Relaxed structures: Pb2SnSe2Te

Films of Pb2SnSe2Te with (100) faces were cut to different thicknesses. Each has the bulk's composition, and bare surfaces. Indices refer to the conventional cell of the ordered crystal (Imm2). The in-plane lattice was held at the bulk's, and all atoms relaxed.

The (100) surface of Pb2SnSe2Te (Imm2), 4.4 Å film, relaxed in PBEsol (GPAW):
12
Lattice="6.1805 0 0 0 13.0635 0 0 0 15.1764" pbc="T T F"
Te 0 2.231 6.396
Se 0 6.467 6.615
Se 0 10.891 6.618
Pb 3.09 6.491 6.737
Pb 3.09 2.166 6.763
Sn 3.09 10.944 6.77
Sn 0 4.412 8.406
Pb 0 8.697 8.413
Pb 0 13.023 8.44
Se 3.09 4.359 8.558
Se 3.09 12.999 8.562
Te 3.09 8.763 8.781

The (100) surface of Pb2SnSe2Te (Imm2), 6.5 Å film, relaxed in PBEsol (GPAW):
18
Lattice="6.1805 0 0 0 13.0635 0 0 0 17.3528" pbc="T T F"
Te 0 2.312 6.513
Pb 3.09 2.123 6.626
Pb 3.09 6.437 6.628
Se 0 10.896 6.563
Sn 3.09 11.029 6.615
Se 0 6.384 6.704
Se 3.09 4.347 8.676
Sn 0 4.462 8.676
Pb 0 8.77 8.676
Te 3.09 8.768 8.676
Pb 0 12.926 8.676
Se 3.09 12.999 8.676
Se 0 6.384 10.649
Pb 3.09 2.123 10.727
Pb 3.09 6.437 10.724
Sn 3.09 11.029 10.738
Te 0 2.312 10.84
Se 0 10.896 10.79

The (100) surface of Pb2SnSe2Te (Imm2), 8.7 Å film, relaxed in PBEsol (GPAW):
24
Lattice="6.1805 0 0 0 13.0635 0 0 0 19.5292" pbc="T T F"
Te 0 2.238 6.37
Se 0 6.492 6.516
Se 0 10.86 6.482
Pb 3.09 6.445 6.627
Pb 3.09 2.165 6.743
Sn 3.09 10.992 6.684
Sn 0 4.463 8.374
Pb 0 8.715 8.356
Pb 0 12.958 8.4
Se 3.09 4.375 8.577
Te 3.09 8.746 8.632
Se 3.09 12.997 8.579
Te 0 2.214 10.898
Se 0 6.465 10.95
Se 0 10.907 10.952
Pb 3.09 6.426 11.129
Pb 3.09 2.183 11.174
Sn 3.09 10.995 11.156
Sn 0 4.46 12.846
Pb 0 8.697 12.786
Pb 0 12.977 12.902
Se 3.09 4.328 13.047
Se 3.09 13.024 13.013
Te 3.09 8.77 13.159
